Relaxed structures: Sr2TiPbO6

In Sr2TiPbO6, every Ti atom was replaced by Zr or Nb. Each began in the structure of Sr2TiPbO6, and the atoms and the lattice relaxed within its symmetry.

Sr2ZrPbO6 (P4/mmm), held on the lattice of Sr2TiPbO6, relaxed in PBEsol (VASP):
{"group": "P4/mmm", "cell": {"a": 4.078, "c": 8.109}, "sites": [["O", "2e", 0, 0.5, 0.5], ["O", "2f", 0, 0.5, 0], ["O", "2g", 0, 0, 0.2541], ["Pb", "1a", 0, 0, 0], ["Sr", "2h", 0.5, 0.5, 0.2518], ["Zr", "1b", 0, 0, 0.5]]}
